FrRbNa2OBr2 (I4mm)

This crystal was modelled from CsRbK2OI2 (I4mm) by replacing Cs by Fr, then replacing I by Br, then replacing K by Na.

How was it computed?
The geometry is from r2SCAN (our DFT code, 500 eV cutoff) under symmetry constraints. Single-point runs followed with the hybrid HSE06 (our DFT code). Values from PBEsol (VASP) follow a separate relaxation.

Computing times, on virtual CPUs of a shared AMD EPYC server
Method | k-points | One run
r2SCAN (our DFT code) | 5×5×5 | 49 s on 1 CPU
PBEsol (VASP) | 5×5×5 | not given
r2SCAN (our DFT code, second run) | 5×5×5 | 27 s on 1 CPU
HSE06 (our DFT code) | 3×3×3 | 62 s on 1 CPU
One run is the wall time to compute the 7-atom cell from scratch, at fixed geometry with those k-points, plus any analysis of its bands, orbitals and charges, which differs between methods.

The formation energy's elemental references include the Br2 molecule.

Where are the atoms?
data_FrRbNa2OBr2
_symmetry_space_group_name_H-M 'I4mm'
_symmetry_Int_Tables_number 107
_cell_length_a 4.833
_cell_length_b 4.833
_cell_length_c 18.148
_cell_angle_alpha 90
_cell_angle_beta 90
_cell_angle_gamma 90
loop_
_atom_site_label
_atom_site_fract_x
_atom_site_fract_y
_atom_site_fract_z
O1 0 0 0.8497
Na1 0 0.5 0.3499
Rb1 0 0 0.7038
Br1 0 0 0.46
Br2 0 0 0.2254
Fr1 0 0 0.0091

What does the calculation predict?
Band gap (eV): r2SCAN gives 1.75, HSE06 gives 2.52, PBEsol gives 1.40
Formation energy (eV/atom): r2SCAN gives −1.662, PBEsol gives −1.511
Volume per atom (Å³): r2SCAN gives 30.27, PBEsol gives 29.51
Mean static permittivity: r2SCAN gives 6.6, PBEsol gives 7.4
Bulk modulus (GPa): PBEsol gives 14
Harmonic-mean electron mass (m_e): r2SCAN gives 0.341, PBEsol gives 0.297

In r2SCAN the gap is direct; the valence edge is mainly O p; the conduction edge is mainly Fr s and Rb s. LDA in our DFT code disagrees on the volume per atom, giving 27.26 Å³.

What is known of its stability?
At 0 K, r2SCAN finds no imaginary vibration at the zone centre.